Rb2TiCl4Br2 (Imm2)

This crystal was derived from Cs2TiCl4Br2 (Imm2; itself made from Cs2TiCl6 by substitution) by replacing Cs by Rb.

PBEsol: plane-wave DFT (Quantum ESPRESSO), gave the structure
HSEsol: hybrid DFT (VASP), at the PBEsol geometry
PET-OMAD-S: machine-learned potential, relaxed for itself
r2SCAN: meta-GGA DFT (VASP), at the PBEsol geometry

Computing times, on virtual CPUs of a shared server
Method | k-points | One run
PBEsol (Quantum ESPRESSO) | 5×5×5 | 2.4 min on 8 CPUs
r2SCAN (VASP) | 5×5×5 | not given
HSEsol (VASP) | 3×3×3 | not given
PET-OMAD-S | n/a | under 1 s on 1 CPU
One run is the wall time to compute the 9-atom cell from scratch, at fixed geometry with those k-points, plus any analysis of its bands, orbitals and charges, which differs between methods.

The formation energy's elemental references include the Br2 molecule.

Property | Method and value
Band gap (eV) | PBEsol gives 1.50, HSEsol gives 2.67, r2SCAN gives 1.82
Formation energy (eV/atom) | PBEsol gives −1.812, PET-OMAD-S gives −1.788
Volume per atom (Å³) | PBEsol gives 28.59, PET-OMAD-S gives 28.64
Bulk modulus (GPa) | PET-OMAD-S gives 13
Highest TO phonon at Γ (cm⁻¹) | PET-OMAD-S gives 331

In PBEsol the gap is nearly direct; the valence edge is mainly Br p; the conduction edge is mainly Ti d.

At 0 K, local-orbital PBEsol in the program SIESTA finds no imaginary vibration at the zone centre.

Orthorhombic, Imm2 (No. 44), with a = 7.183 Å, b = 10.039 Å, c = 7.137 Å
Cl 4c (0.233, 0, 0.236), 4d (0, 0.2318, 0.002)
Ti 2a (0, 0, 0.009)
Br 4c (0.245, 0, 0.755)
Rb 4d (0, 0.2507, 0.502)

Ti has 2 Br at 2.52 and 4 Cl at 2.33 Å.